Relaxed structures: Cu8In3Sn

One point defect at a time was put into Cu8In3Sn: In-on-Cu antisite (site 1 of 4); In vacancy (next to 12 Cu and 4 In). The perfect cell has 36 atoms. Its lattice was held, and the atoms relaxed.

A neutral In-on-Cu antisite (site 1 of 4) in Cu8In3Sn (P3m1), 36-atom cell, relaxed in r2SCAN:
{"group": "P31m", "cell": {"a": 8.717, "c": 8.118}, "sites": [["Cu", "1a", 0, 0, 0.5025], ["Cu", "2b", "1/3", "2/3", 0.499], ["Cu", "2b", "1/3", "2/3", 0.9999], ["Cu", "3c", 0, 0.172, 0.2642], ["Cu", "3c", 0, 0.8288, 0.7407], ["Cu", "6d", 0.1664, 0.4982, 0.2489], ["Cu", "6d", 0.167, 0.6682, 0.7488], ["In", "1a", 0, 0, 0.0036], ["In", "3c", 0, 0.335, 0.5635], ["In", "3c", 0, 0.3417, 0.9401], ["In", "3c", 0, 0.6568, 0.0548], ["Sn", "3c", 0, 0.6648, 0.4402]]}

A neutral In-on-Cu antisite (site 1 of 4) in Cu8In3Sn (P3m1), 36-atom cell, relaxed in PBEsol:
{"group": "P31m", "cell": {"a": 8.685, "c": 8.079}, "sites": [["Cu", "1a", 0, 0, 0.5024], ["Cu", "2b", "1/3", "2/3", 0.4992], ["Cu", "2b", "1/3", "2/3", 0.9999], ["Cu", "3c", 0, 0.172, 0.2639], ["Cu", "3c", 0, 0.8286, 0.7407], ["Cu", "6d", 0.1664, 0.4981, 0.2488], ["Cu", "6d", 0.1669, 0.6681, 0.7492], ["In", "1a", 0, 0, 0.0033], ["In", "3c", 0, 0.3349, 0.5638], ["In", "3c", 0, 0.3418, 0.94], ["In", "3c", 0, 0.657, 0.0553], ["Sn", "3c", 0, 0.6647, 0.4395]]}

A neutral In-on-Cu antisite (site 1 of 4) in Cu8In3Sn (P3m1), 36-atom cell, relaxed in r2SCAN+D3(BJ)-ATM:
{"group": "P31m", "cell": {"a": 8.677, "c": 8.085}, "sites": [["Cu", "1a", 0, 0, 0.5023], ["Cu", "2b", "1/3", "2/3", 0], ["Cu", "2b", "1/3", "2/3", 0.4991], ["Cu", "3c", 0, 0.172, 0.264], ["Cu", "3c", 0, 0.8287, 0.7407], ["Cu", "6d", 0.1663, 0.4981, 0.2491], ["Cu", "6d", 0.1668, 0.6681, 0.7488], ["In", "1a", 0, 0, 0.0035], ["In", "3c", 0, 0.335, 0.5636], ["In", "3c", 0, 0.3417, 0.94], ["In", "3c", 0, 0.657, 0.055], ["Sn", "3c", 0, 0.6648, 0.4401]]}

A neutral In vacancy (next to 12 Cu and 4 In) in Cu8In3Sn (P3m1), 36-atom cell, relaxed in r2SCAN:
{"group": "P31m", "cell": {"a": 8.717, "c": 8.118}, "sites": [["Cu", "3c", 0, 0.4971, 0.7399], ["Cu", "3c", 0, 0.656, 0.4884], ["Cu", "3c", 0, 0.6631, 0.9908], ["Cu", "3c", 0, 0.8339, 0.2354], ["Cu", "6d", 0.1645, 0.6569, 0.2379], ["Cu", "6d", 0.168, 0.8299, 0.7421], ["In", "1a", 0, 0, 0.88], ["In", "2b", "1/3", "2/3", 0.5394], ["In", "2b", "1/3", "2/3", 0.9284], ["In", "3c", 0, 0.3258, 0.0508], ["Sn", "3c", 0, 0.2857, 0.449]]}

A neutral In vacancy (next to 12 Cu and 4 In) in Cu8In3Sn (P3m1), 36-atom cell, relaxed in PBEsol:
{"group": "P31m", "cell": {"a": 8.685, "c": 8.079}, "sites": [["Cu", "3c", 0, 0.4967, 0.7411], ["Cu", "3c", 0, 0.655, 0.4888], ["Cu", "3c", 0, 0.6635, 0.9911], ["Cu", "3c", 0, 0.8338, 0.2359], ["Cu", "6d", 0.1644, 0.6564, 0.2381], ["Cu", "6d", 0.1684, 0.8295, 0.7421], ["In", "1a", 0, 0, 0.8709], ["In", "2b", "1/3", "2/3", 0.5397], ["In", "2b", "1/3", "2/3", 0.9291], ["In", "3c", 0, 0.3234, 0.051], ["Sn", "3c", 0, 0.2848, 0.4485]]}

A neutral In vacancy (next to 12 Cu and 4 In) in Cu8In3Sn (P3m1), 36-atom cell, relaxed in r2SCAN+D3(BJ)-ATM:
{"group": "P31m", "cell": {"a": 8.677, "c": 8.085}, "sites": [["Cu", "3c", 0, 0.497, 0.7395], ["Cu", "3c", 0, 0.6566, 0.4884], ["Cu", "3c", 0, 0.663, 0.9906], ["Cu", "3c", 0, 0.8341, 0.2352], ["Cu", "6d", 0.1647, 0.6572, 0.2382], ["Cu", "6d", 0.168, 0.8305, 0.7419], ["In", "1a", 0, 0, 0.8831], ["In", "2b", "1/3", "2/3", 0.5403], ["In", "2b", "1/3", "2/3", 0.9284], ["In", "3c", 0, 0.3264, 0.0506], ["Sn", "3c", 0, 0.2868, 0.4481]]}
